Computed properties of TiMoN2 (P312)

The starting structure is that of MoN (P6_3/mmc), with 1/2 of the Mo replaced by Ti in one ordered arrangement.

Our DFT code relaxed the cell in r2SCAN, with our DFT code's soft PAW datasets, plane waves to 500 eV, Gaussian smearing of 0.1 eV. A copy was also relaxed with the hybrid HSE06 (our DFT code).

Computing times, on virtual CPUs of a shared AMD EPYC server
Method | k-points | One run
r2SCAN (our DFT code) | 8×8×6 | 60 s on 1 CPU
TPSS (VASP) | 8×8×6 | not given
r2SCAN-L (VASP) | 8×8×6 | not given
HSE06 (our DFT code) | 8×8×6 | 52 s on 8 CPUs
One run is the wall time to compute the 12-atom cell from scratch, at fixed geometry with those k-points, plus any analysis of its bands, orbitals and charges, which differs between methods.

The resistivity is only the part that phonons cause in a perfect, ordered crystal, by the Boltzmann equation with harmonic phonons and no thermal expansion. In tests, half of 74 compounds measured 1.1 to 2 times r2SCAN's value, or 1.2 to 2.1 times PBEsol's, in part from their defects. A quarter measured more, carbides often several times as much, and a few about a third less than was computed. With a mean free path under about 3 nm a real metal's resistivity begins to saturate. That is left out, and may be why PBEsol puts titanium's and vanadium's about 25% high. Vanadium's is 60% high in r2SCAN, which makes its coupling too strong. The mean over directions is the inverse of the mean conductivity, and is near a polycrystal's value. HSE06 tends to make a metal's bands too wide and its moments too large, so a GGA is often nearer to measurement.

{"space_group": "P312 (No. 149)", "abc_angstrom": [4.943, 4.943, 5.553], "angles": [90, 90, 120], "sites": [["N", "6l", 0.3384, 0.0028, 0.2464], ["Ti", "1c", 0.3333, 0.6667, 0], ["Ti", "1e", 0.6667, 0.3333, 0], ["Ti", "1f", 0.6667, 0.3333, 0.5], ["Mo", "1a", 0, 0, 0], ["Mo", "1b", 0, 0, 0.5], ["Mo", "1d", 0.3333, 0.6667, 0.5]]}

Method | Formation energy (eV/atom) | Volume per atom (Å³) | Resistivity from phonons at 300 K (mean over directions), in μΩ cm
r2SCAN | −1.124 | 9.79 | 81.4
HSE06 | −1.019 | 9.59 | n/a

It has no band gap in r2SCAN, and the states at the Fermi level are mainly Mo d and Ti d. It has none in HSE06 either. PBEsol in our DFT code disagrees on the resistivity from phonons at 300 K (mean over directions), giving 44.4 μΩ cm.

At 0 K, r2SCAN finds no imaginary vibration in a supercell of 216 atoms.